Relaxed structures: Cd4OF6

One point defect at a time was put into Cd4OF6: F vacancy (site 1 of 2); Cd vacancy; Cd interstitial. The perfect cell has 44 atoms. Its lattice was held, and the atoms relaxed.

Cd4OF6 (P42/nmc), relaxed in r2SCAN:
{"group": "P4_2/nmc", "origin": 2, "cell": {"a": 7.505, "c": 5.417}, "sites": [["Cd", "8g", 0.002, 0.25, 0.947], ["F", "4d", 0.25, 0.25, 0.1766], ["F", "8f", 0.0372, 0.5372, 0.75], ["O", "2a", 0.25, 0.75, 0.25]]}

Cd4OF6 (P42/nmc), relaxed in r2SCAN+D3(BJ):
{"group": "P4_2/nmc", "origin": 2, "cell": {"a": 7.491, "c": 5.388}, "sites": [["Cd", "8g", 0.002, 0.25, 0.9469], ["F", "4d", 0.25, 0.25, 0.1778], ["F", "8f", 0.0374, 0.5374, 0.75], ["O", "2a", 0.25, 0.75, 0.25]]}

A neutral F vacancy (site 1 of 2) in Cd4OF6 (P42/nmc), 44-atom cell, relaxed in r2SCAN:
{"group": "Fmm2", "cell": {"a": 15.011, "b": 15.011, "c": 10.834}, "sites": [["Cd", "8c", 0, 0.1218, 0.3512], ["Cd", "8c", 0, 0.1333, 0.8577], ["Cd", "8d", 0.1229, 0, 0.098], ["Cd", "8d", 0.1294, 0, 0.5956], ["Cd", "16e", 0.1258, 0.2497, 0.6508], ["Cd", "16e", 0.2483, 0.126, 0.8985], ["F", "4a", 0, 0, 0.2164], ["F", "4a", 0, 0, 0.4833], ["F", "4a", 0, 0, 0.949], ["F", "8b", 0.25, 0.25, 0.0337], ["F", "8b", 0.25, 0.25, 0.2827], ["F", "16e", 0.1066, 0.1436, 0.0031], ["F", "16e", 0.1074, 0.1429, 0.4997], ["F", "16e", 0.1327, 0.1005, 0.7507], ["F", "16e", 0.145, 0.1052, 0.2503], ["O", "8c", 0, 0.2465, 0.2494], ["O", "8d", 0.2466, 0, 0.9953]]}

A neutral F vacancy (site 1 of 2) in Cd4OF6 (P42/nmc), 44-atom cell, relaxed in PBEsol:
{"group": "Fmm2", "cell": {"a": 14.987, "b": 14.987, "c": 10.824}, "sites": [["Cd", "8c", 0, 0.122, 0.3514], ["Cd", "8c", 0, 0.1336, 0.8578], ["Cd", "8d", 0.123, 0, 0.0982], ["Cd", "8d", 0.1301, 0, 0.595], ["Cd", "16e", 0.1255, 0.2497, 0.6509], ["Cd", "16e", 0.2482, 0.1258, 0.8984], ["F", "4a", 0, 0, 0.2161], ["F", "4a", 0, 0, 0.484], ["F", "4a", 0, 0, 0.9481], ["F", "8b", 0.25, 0.25, 0.0349], ["F", "8b", 0.25, 0.25, 0.2837], ["F", "16e", 0.1068, 0.1435, 0.0029], ["F", "16e", 0.1077, 0.1427, 0.4996], ["F", "16e", 0.1322, 0.1002, 0.7501], ["F", "16e", 0.1448, 0.1054, 0.2503], ["O", "8c", 0, 0.2465, 0.2495], ["O", "8d", 0.2461, 0, 0.9948]]}

A neutral F vacancy (site 1 of 2) in Cd4OF6 (P42/nmc), 44-atom cell, relaxed in r2SCAN+D3(BJ):
{"group": "Fmm2", "cell": {"a": 14.982, "b": 14.982, "c": 10.776}, "sites": [["Cd", "8c", 0, 0.1217, 0.3511], ["Cd", "8c", 0, 0.1331, 0.8572], ["Cd", "8d", 0.1228, 0, 0.0978], ["Cd", "8d", 0.1292, 0, 0.5958], ["Cd", "16e", 0.1258, 0.2498, 0.6509], ["Cd", "16e", 0.2483, 0.126, 0.8985], ["F", "4a", 0, 0, 0.2166], ["F", "4a", 0, 0, 0.4835], ["F", "4a", 0, 0, 0.949], ["F", "8b", 0.25, 0.25, 0.0332], ["F", "8b", 0.25, 0.25, 0.2823], ["F", "16e", 0.1066, 0.1436, 0.0031], ["F", "16e", 0.1073, 0.143, 0.4998], ["F", "16e", 0.1331, 0.1005, 0.7511], ["F", "16e", 0.145, 0.1051, 0.2503], ["O", "8c", 0, 0.2465, 0.2493], ["O", "8d", 0.2467, 0, 0.9955]]}

A neutral Cd vacancy in Cd4OF6 (P42/nmc), 44-atom cell, spin-polarized, relaxed in r2SCAN:
43
Lattice="7.5053 0 5.417 0 7.5053 5.417 0 -7.5053 5.417" pbc="T T T"
Cd 1.922 -0.01 1.59
O 0.031 0.031 2.681
F 3.753 -0.07 3.06
Cd 3.753 -1.908 4.327
Cd 3.753 1.772 4.303
F 0.066 -3.76 5.034
F 1.569 -5.906 5.432
F 1.647 -1.568 5.355
F 1.626 1.646 5.419
O 3.753 3.576 5.609
F 1.322 5.908 5.585
F 3.753 0.011 5.733
Cd 1.895 -3.721 6.515
Cd 1.738 3.822 6.481
Cd 1.94 -0.01 7.073
Cd 5.565 -0.01 7.073
F 0.049 -3.819 7.768
F 1.964 -2.078 8.04
F 5.541 -2.078 8.04
F 2.182 -5.4 8.118
F 5.323 -5.4 8.118
F 2.128 2.197 8.108
F 5.377 2.197 8.108
F 2.12 5.339 8.132
F 5.386 5.339 8.132
F 3.753 0.062 8.399
Cd 0.014 -1.887 9.2
Cd 7.491 -1.887 9.2
Cd 0.007 1.894 9.215
Cd 7.498 1.894 9.215
Cd 3.753 1.781 9.737
F 7.439 3.745 10.451
F 5.88 -5.859 10.836
F 5.936 1.599 10.849
O 3.753 3.697 10.821
F 5.859 5.937 10.772
F 6.183 -1.597 11.002
F 3.753 0.083 11.264
Cd 5.767 -3.684 11.898
Cd 5.61 3.785 11.932
Cd 5.583 -0.01 12.423
F 7.457 3.687 13.185
O 7.475 0.031 13.515

A neutral Cd vacancy in Cd4OF6 (P42/nmc), 44-atom cell, spin-polarized, relaxed in PBEsol:
43
Lattice="7.4935 0 5.412 0 7.4935 5.412 0 -7.4935 5.412" pbc="T T T"
Cd 1.905 0.005 1.597
O 0.028 0.033 2.687
F 3.747 -0.055 3.085
Cd 3.747 -1.902 4.322
Cd 3.747 1.774 4.323
F 0.035 -3.753 4.999
F 1.657 -1.593 5.35
F 1.586 -5.868 5.415
F 1.612 1.618 5.418
F 5.882 1.618 5.418
O 3.747 3.546 5.585
F 1.324 5.909 5.583
F 3.747 -0.002 5.756
Cd 1.88 -3.717 6.502
Cd 1.78 3.819 6.462
Cd 1.93 -0.017 7.081
Cd 5.564 -0.017 7.081
F 0.022 -3.815 7.723
F 1.959 -2.088 8.03
F 5.535 -2.088 8.03
F 2.174 -5.377 8.117
F 5.319 -5.377 8.117
F 2.129 2.181 8.113
F 5.365 2.181 8.113
F 2.121 5.337 8.129
F 5.373 5.337 8.129
F 3.747 0.048 8.423
Cd 0.016 -1.873 9.189
Cd 7.478 -1.873 9.189
Cd 0.003 1.89 9.196
Cd 7.49 1.89 9.196
Cd 3.747 1.78 9.725
F 7.458 3.74 10.411
F 5.907 1.625 10.827
O 3.747 3.688 10.804
F 5.836 5.901 10.762
F 6.17 -1.585 10.995
F 3.747 0.111 11.284
Cd 5.713 -3.674 11.874
Cd 5.613 3.776 11.914
Cd 5.588 0.005 12.421
F 7.472 3.678 13.135
O 7.466 0.033 13.511

A neutral Cd vacancy in Cd4OF6 (P42/nmc), 44-atom cell, spin-polarized, relaxed in r2SCAN+D3(BJ):
43
Lattice="7.4912 0 5.3882 0 7.4912 5.3882 0 -7.4912 5.3882" pbc="T T T"
Cd 1.92 -0.011 1.58
O 0.032 0.029 2.664
F 3.746 -0.066 3.042
Cd 3.746 -1.902 4.306
Cd 3.746 1.774 4.282
F 0.07 -3.754 5.01
F 1.642 -1.563 5.331
F 5.85 -1.563 5.331
F 1.569 -5.897 5.401
F 1.623 1.643 5.391
O 3.746 3.587 5.563
F 1.318 5.899 5.552
F 3.746 0.012 5.703
Cd 1.738 3.816 6.44
Cd 1.893 -3.711 6.484
Cd 1.937 -0.012 7.041
Cd 5.554 -0.012 7.041
F 0.046 -3.808 7.729
F 1.973 -2.08 8.012
F 5.518 -2.08 8.012
F 2.178 -5.388 8.073
F 5.314 -5.388 8.073
F 2.13 2.195 8.062
F 5.362 2.195 8.062
F 2.12 5.327 8.089
F 5.371 5.327 8.089
F 3.746 0.053 8.362
Cd 0.013 -1.884 9.148
Cd 7.479 -1.884 9.148
Cd 0.007 1.889 9.164
Cd 7.484 1.889 9.164
Cd 3.746 1.778 9.686
F 7.421 3.737 10.399
F 5.868 -5.848 10.779
F 5.922 1.594 10.789
O 3.746 3.69 10.762
F 6.173 -1.592 10.941
F 3.746 0.067 11.195
Cd 5.753 -3.675 11.828
Cd 5.598 3.78 11.872
Cd 5.571 -0.011 12.357
F 7.445 3.683 13.117
O 7.459 0.029 13.44

A neutral Cd interstitial in Cd4OF6 (P42/nmc), 44-atom cell, relaxed in r2SCAN:
{"group": "I-42m", "cell": {"a": 10.614, "c": 10.834}, "sites": [["Cd", "2b", 0, 0, 0.5], ["Cd", "8i", 0.1207, 0.1207, 0.8487], ["Cd", "8i", 0.1412, 0.1412, 0.3293], ["Cd", "16j", 0.1243, 0.3745, 0.5962], ["F", "8f", 0, 0.2097, 0], ["F", "8g", 0, 0.2213, 0.5], ["F", "8i", 0.2383, 0.2383, 0.7068], ["F", "8i", 0.2467, 0.2467, 0.9605], ["F", "16j", 0.0047, 0.2905, 0.2472], ["O", "4c", 0, 0.5, 0], ["O", "4e", 0, 0, 0.2646]]}

A neutral Cd interstitial in Cd4OF6 (P42/nmc), 44-atom cell, relaxed in PBEsol:
{"group": "Fmm2", "cell": {"a": 14.987, "b": 14.987, "c": 10.824}, "sites": [["Cd", "4a", 0, 0, 0.2508], ["Cd", "8c", 0, 0.1202, 0.5993], ["Cd", "8c", 0, 0.1413, 0.0796], ["Cd", "8d", 0.1203, 0, 0.9021], ["Cd", "8d", 0.1413, 0, 0.4218], ["Cd", "16e", 0.1253, 0.2495, 0.3468], ["Cd", "16e", 0.2495, 0.1253, 0.1547], ["F", "8c", 0, 0.2381, 0.4565], ["F", "8c", 0, 0.2466, 0.7103], ["F", "8d", 0.2381, 0, 0.0449], ["F", "8d", 0.2466, 0, 0.7912], ["F", "16e", 0.1049, 0.1048, 0.7507], ["F", "16e", 0.1103, 0.1103, 0.2507], ["F", "16e", 0.1426, 0.1475, 0.998], ["F", "16e", 0.1475, 0.1426, 0.5034], ["O", "4a", 0, 0, 0.0159], ["O", "4a", 0, 0, 0.4855], ["O", "8b", 0.25, 0.25, 0.2507]]}

A neutral Cd interstitial in Cd4OF6 (P42/nmc), 44-atom cell, relaxed in r2SCAN+D3(BJ):
{"group": "I-42m", "cell": {"a": 10.594, "c": 10.776}, "sites": [["Cd", "2b", 0, 0, 0.5], ["Cd", "8i", 0.1203, 0.1203, 0.8484], ["Cd", "8i", 0.1416, 0.1416, 0.3293], ["Cd", "16j", 0.1244, 0.3745, 0.596], ["F", "8f", 0, 0.2094, 0], ["F", "8g", 0, 0.221, 0.5], ["F", "8i", 0.2378, 0.2378, 0.7071], ["F", "8i", 0.2465, 0.2465, 0.961], ["F", "16j", 0.0047, 0.2907, 0.2474], ["O", "4c", 0, 0.5, 0], ["O", "4e", 0, 0, 0.2661]]}
